Relaxed structures: Fe9Al2In

In Fe9Al2In, every In atom was replaced by Si, Zn, Ge or Pt. Each began in the structure of Fe9Al2In, and the atoms and the lattice relaxed within its symmetry.

Fe9Al2In (P-3m1), spin-polarized, relaxed in PBEsol:
{"group": "P-3m1", "cell": {"a": 5.174, "c": 6.32}, "sites": [["Al", "2d", "1/3", "2/3", 0.672], ["Fe", "3e", 0, 0.5, 0], ["Fe", "6i", 0.1698, 0.3396, 0.3402], ["In", "1a", 0, 0, 0]]}

Fe9Al2In (P-3m1), spin-polarized, relaxed in HSE06:
{"group": "P-3m1", "cell": {"a": 5.407, "c": 6.446}, "sites": [["Al", "2d", "1/3", "2/3", 0.673], ["Fe", "3e", 0, 0.5, 0], ["Fe", "6i", 0.1697, 0.3393, 0.3429], ["In", "1a", 0, 0, 0]]}

Fe9Al2Si (P-3m1), spin-polarized, relaxed in PBEsol:
{"group": "P-3m1", "cell": {"a": 5.06, "c": 6.194}, "sites": [["Al", "2d", "1/3", "2/3", 0.6612], ["Fe", "3e", 0, 0.5, 0], ["Fe", "6i", 0.1654, 0.3308, 0.3297], ["Si", "1a", 0, 0, 0]]}

Fe9Al2Zn (P-3m1), spin-polarized, relaxed in HSE06 (doubtful):
{"group": "P-3m1", "cell": {"a": 5.335, "c": 6.34}, "sites": [["Al", "2d", "1/3", "2/3", 0.6669], ["Fe", "3e", 0, 0.5, 0], ["Fe", "6i", 0.1665, 0.3331, 0.3335], ["Zn", "1a", 0, 0, 0]]}

Fe9Al2Ge (P-3m1), spin-polarized, relaxed in PBEsol:
{"group": "P-3m1", "cell": {"a": 5.087, "c": 6.232}, "sites": [["Al", "2d", "1/3", "2/3", 0.6638], ["Fe", "3e", 0, 0.5, 0], ["Fe", "6i", 0.1666, 0.3333, 0.3329], ["Ge", "1a", 0, 0, 0]]}

Fe9Al2Pt (P-3m1), spin-polarized, relaxed in PBEsol:
{"group": "P-3m1", "cell": {"a": 5.113, "c": 6.244}, "sites": [["Al", "2d", "1/3", "2/3", 0.668], ["Fe", "3e", 0, 0.5, 0], ["Fe", "6i", 0.1683, 0.3365, 0.3364], ["Pt", "1a", 0, 0, 0]]}

Fe9Al2Pt (P-3m1), held on the lattice of Fe9Al2In, spin-polarized, relaxed in PBEsol:
{"group": "P-3m1", "cell": {"a": 5.174, "c": 6.32}, "sites": [["Al", "2d", "1/3", "2/3", 0.6675], ["Fe", "3e", 0, 0.5, 0], ["Fe", "6i", 0.1683, 0.3366, 0.3366], ["Pt", "1a", 0, 0, 0]]}

Fe9Al2Pt (P-3m1), held on the lattice of Fe9Al2In, spin-polarized, relaxed in r2SCAN:
{"group": "P-3m1", "cell": {"a": 5.243, "c": 6.401}, "sites": [["Al", "2d", "1/3", "2/3", 0.667], ["Fe", "3e", 0, 0.5, 0], ["Fe", "6i", 0.1685, 0.3369, 0.3399], ["Pt", "1a", 0, 0, 0]]}
